Relaxed structures: SrLaCuO4

One point defect at a time was put into SrLaCuO4: O vacancy (next to 1 Cu and 1 La); La vacancy. The perfect cell has 35 atoms. Its lattice was held, and the atoms relaxed.

A neutral O vacancy (next to 1 Cu and 1 La) in SrLaCuO4 (I4mm), 35-atom cell, relaxed in PBEsol (VASP):
{"group": "I4", "cell": {"a": 8.561, "c": 12.321}, "sites": [["Cu", "2a", 0, 0, 0.6021], ["Cu", "8c", 0.1019, 0.3006, 0.1017], ["La", "2a", 0, 0, 0.9722], ["La", "8c", 0.1052, 0.2947, 0.4604], ["O", "2a", 0, 0, 0.4269], ["O", "4b", 0, 0.5, 0.0859], ["O", "8c", 0.097, 0.8036, 0.6019], ["O", "8c", 0.0977, 0.3058, 0.2743], ["O", "8c", 0.0986, 0.8018, 0.0977], ["O", "8c", 0.1054, 0.2819, 0.9307], ["Sr", "2a", 0, 0, 0.2398], ["Sr", "8c", 0.1051, 0.3164, 0.7373]]}

A neutral La vacancy in SrLaCuO4 (I4mm), 35-atom cell, relaxed in PBEsol (VASP):
{"group": "I4", "cell": {"a": 8.561, "c": 12.321}, "sites": [["Cu", "2a", 0, 0, 0.5959], ["Cu", "8c", 0.0989, 0.2994, 0.1012], ["La", "8c", 0.1074, 0.3039, 0.4598], ["O", "2a", 0, 0, 0.4359], ["O", "2a", 0, 0, 0.7475], ["O", "4b", 0, 0.5, 0.1032], ["O", "8c", 0.0954, 0.7983, 0.5926], ["O", "8c", 0.102, 0.3283, 0.9419], ["O", "8c", 0.1055, 0.2994, 0.2657], ["O", "8c", 0.108, 0.7855, 0.1019], ["Sr", "2a", 0, 0, 0.2269], ["Sr", "8c", 0.0958, 0.2925, 0.7435]]}
